Relaxed structures: NaMgAsO4

Hydrostatic pressure was applied to NaMgAsO4. The atoms and the lattice relaxed at each pressure.

NaMgAsO4 (I-4), relaxed in r2SCAN+D3(BJ)-ATM (our DFT code):
{"group": "I-4", "cell": {"a": 5.226, "c": 7.644}, "sites": [["As", "2d", 0, 0.5, 0.75], ["Mg", "2b", 0, 0, 0.5], ["Na", "2a", 0, 0, 0], ["O", "8g", 0.1572, 0.2834, 0.6268]]}

NaMgAsO4 (I-4), at 5 GPa, relaxed in r2SCAN (our DFT code):
{"group": "I-4", "cell": {"a": 5.176, "c": 7.206}, "sites": [["As", "2d", 0, 0.5, 0.75], ["Mg", "2b", 0, 0, 0.5], ["Na", "2a", 0, 0, 0], ["O", "8g", 0.1677, 0.2827, 0.6256]]}

NaMgAsO4 (I-4), at 5 GPa, relaxed in PBEsol (our DFT code):
{"group": "I-4", "cell": {"a": 5.191, "c": 7.193}, "sites": [["As", "2d", 0, 0.5, 0.75], ["Mg", "2b", 0, 0, 0.5], ["Na", "2a", 0, 0, 0], ["O", "8g", 0.1697, 0.2821, 0.6256]]}

NaMgAsO4 (I-4), at 5 GPa, relaxed in LDA (GPAW):
{"group": "I-4", "cell": {"a": 5.171, "c": 6.961}, "sites": [["As", "2d", 0, 0.5, 0.75], ["Mg", "2b", 0, 0, 0.5], ["Na", "2a", 0, 0, 0], ["O", "8g", 0.1739, 0.2808, 0.6236]]}

NaMgAsO4 (I-4), at 10 GPa, relaxed in r2SCAN (our DFT code):
{"group": "I-4", "cell": {"a": 5.177, "c": 6.635}, "sites": [["As", "2d", 0, 0.5, 0.75], ["Mg", "2b", 0, 0, 0.5], ["Na", "2a", 0, 0, 0], ["O", "8g", 0.1764, 0.2816, 0.6241]]}

NaMgAsO4 (I-4), at 10 GPa, relaxed in PBEsol (our DFT code):
{"group": "I-4", "cell": {"a": 5.192, "c": 6.586}, "sites": [["As", "2d", 0, 0.5, 0.75], ["Mg", "2b", 0, 0, 0.5], ["Na", "2a", 0, 0, 0], ["O", "8g", 0.179, 0.2805, 0.6245]]}

NaMgAsO4 (I-4), at 10 GPa, relaxed in LDA (GPAW):
{"group": "I-4", "cell": {"a": 5.176, "c": 6.374}, "sites": [["As", "2d", 0, 0.5, 0.75], ["Mg", "2b", 0, 0, 0.5], ["Na", "2a", 0, 0, 0], ["O", "8g", 0.1826, 0.2786, 0.6231]]}

NaMgAsO4 (I-4), at 20 GPa, relaxed in r2SCAN (our DFT code):
{"group": "I-4", "cell": {"a": 5.128, "c": 5.965}, "sites": [["As", "2d", 0, 0.5, 0.75], ["Mg", "2b", 0, 0, 0.5], ["Na", "2a", 0, 0, 0], ["O", "8g", 0.19, 0.2757, 0.6281]]}

NaMgAsO4 (I-4), at 20 GPa, relaxed in PBEsol (our DFT code):
{"group": "I-4", "cell": {"a": 5.125, "c": 5.918}, "sites": [["As", "2d", 0, 0.5, 0.75], ["Mg", "2b", 0, 0, 0.5], ["Na", "2a", 0, 0, 0], ["O", "8g", 0.1945, 0.2724, 0.6317]]}

NaMgAsO4 (I-4), at 20 GPa, relaxed in LDA (GPAW):
{"group": "I-4", "cell": {"a": 5.09, "c": 5.798}, "sites": [["As", "2d", 0, 0.5, 0.75], ["Mg", "2b", 0, 0, 0.5], ["Na", "2a", 0, 0, 0], ["O", "8g", 0.1986, 0.2684, 0.634]]}

NaMgAsO4 (I-4), at 20 GPa, relaxed in r2SCAN+D3(BJ)-ATM (our DFT code):
{"group": "I-4", "cell": {"a": 5.118, "c": 5.922}, "sites": [["As", "2d", 0, 0.5, 0.75], ["Mg", "2b", 0, 0, 0.5], ["Na", "2a", 0, 0, 0], ["O", "8g", 0.1914, 0.2746, 0.6291]]}
